Relaxed structures: PrScAgZn

In PrScAgZn, every Sc atom was replaced by Lu or Hf. Each began in the structure of PrScAgZn, and the atoms and the lattice relaxed within its symmetry.

PrLuAgZn (P4mm), held on the lattice of PrScAgZn, spin-polarized, relaxed in PBEsol (VASP):
{"group": "P4mm", "cell": {"a": 3.329, "c": 7.498}, "sites": [["Ag", "1a", 0, 0, 0.0242], ["Lu", "1b", 0.5, 0.5, 0.2559], ["Pr", "1b", 0.5, 0.5, 0.74], ["Zn", "1a", 0, 0, 0.4799]]}
